SrSF (C2/m)

This crystal was derived from BaSF (C2/m) by replacing Ba by Sr.

Method
We optimised the atoms and lattice with plane-wave HSE06 in our DFT code, keeping the symmetry. For comparison we relaxed it with r2SCAN (our DFT code) and the hybrid HSEsol+SOC (our DFT code).

Computing times, on virtual CPUs of a shared AMD EPYC server
Method | k-points | One run
HSE06 (our DFT code) | 6×6×4 | 42 s on 2 CPUs
r2SCAN (our DFT code) | 6×6×4 | 32 s on 1 CPU
TPSS (Quantum ESPRESSO) | 6×6×4 | not given
HSEsol+SOC (our DFT code) | 4×4×2 | 2.1 min on 2 CPUs
One run is the wall time to compute the 6-atom cell from scratch, at fixed geometry with those k-points, plus any analysis of its bands, orbitals and charges, which differs between methods. Semilocal runs correct the energies, forces and stresses of HSEsol+SOC (our DFT code) for a coarse k-mesh, and a single run's time leaves them out.

The formation energy's elemental references include the S8 molecule. HSEsol is HSE06's screened hybrid on PBEsol in place of PBE.

Structure
data_SrSF
_symmetry_space_group_name_H-M 'C2/m'
_symmetry_Int_Tables_number 12
_cell_length_a 5.751
_cell_length_b 5.784
_cell_length_c 7.406
_cell_angle_alpha 90
_cell_angle_beta 104.38
_cell_angle_gamma 90
loop_
_atom_site_label
_atom_site_fract_x
_atom_site_fract_y
_atom_site_fract_z
F1 0 0.2423 0
S1 0.3718 0 0.3723
Sr1 0.1969 0 0.7995

Sr has 4 F at 2.49 to 2.51 Å.

Properties
Property | Method and value
Band gap (eV) | HSE06 gives 3.88, r2SCAN gives 3.01, HSEsol+SOC gives 3.90
Formation energy (eV/atom) | HSE06 gives −2.787, r2SCAN gives −2.944
Volume per atom (Å³) | HSE06 gives 19.89, r2SCAN gives 19.56, HSEsol+SOC gives 18.92
Bulk modulus (GPa) | HSEsol+SOC gives 52
Harmonic-mean electron mass (m_e) | r2SCAN gives 2.508, HSEsol+SOC gives 2.067
Harmonic-mean hole mass (m_e) | r2SCAN gives 1.81, HSEsol+SOC gives 1.59

All-electron WC in the program FLEUR disagrees on the harmonic-mean electron mass, giving 0.817 m_e. The cohesive energies that follow leave out zero-point motion and spin-orbit coupling. Auxiliary-field quantum Monte Carlo (AFQMC, in our DFT code with VASP) gives a cohesive energy of 4.77 ± 0.11 eV/atom at the HSE06 geometry, while PBEsol gives 4.86, r2SCAN gives 4.79, Hartree-Fock gives 3.40 and the RPA on Hartree-Fock's orbitals gives 4.53.

Stability
At 0 K, HSE06 finds no imaginary vibration at the zone centre.